Computed properties of TiGaGe (Fdd2)

This crystal was derived from TiGaSb (Fdd2; itself made from TiSi2 by substitution) by replacing Sb by Ge.

How was it computed?
Structure relaxed by PBEsol in the program VASP. Also run on that structure: r2SCAN (VASP). Relaxed separately: the machine-learned potential PET-MAD-S 1.6.

Computing times, on virtual CPUs of a shared server
Method | k-points | One run
PBEsol (VASP) | 10×10×10 | 4.6 min on 2 CPUs
r2SCAN (VASP) | 10×10×10 | 4.2 min on 6 CPUs
PET-MAD-S 1.6 | n/a | under 1 s on 1 CPU
One run is the wall time to compute the 6-atom cell from scratch, at fixed geometry with those k-points, plus any analysis of its bands, orbitals and charges, which differs between methods.

The density of states is a broadened average over interpolated bands, and can be 20% or more from the value at the Fermi level itself.

Where are the atoms?
The crystal is orthorhombic (Fdd2). Its primitive cell in extended XYZ format, in Å:
6
Lattice="0 4.4256 4.2611 2.5038 0 4.2611 2.5038 4.4256 0" pbc="T T T"
Ti 3.756 6.638 8.508
Ti 2.504 4.426 6.378
Ga 1.252 2.213 2.818
Ga 2.504 4.426 0.687
Ge 3.756 6.638 5.718
Ge 2.504 4.426 3.588

What is known of its stability?
At 0 K, PET-MAD-S 1.6 finds no imaginary vibration in a supercell of 48 atoms.

What does the calculation predict?
Formation energy (eV/atom): PBEsol gives −0.416, PET-MAD-S 1.6 gives −0.372
Volume per atom (Å³): PBEsol gives 15.74, PET-MAD-S 1.6 gives 15.96
Bulk modulus (GPa): PET-MAD-S 1.6 gives 104
Density of states at E_F (states/eV per atom): PBEsol gives 0.71, r2SCAN gives 0.64

It has no band gap in PBEsol, and the states at the Fermi level are mainly Ti d.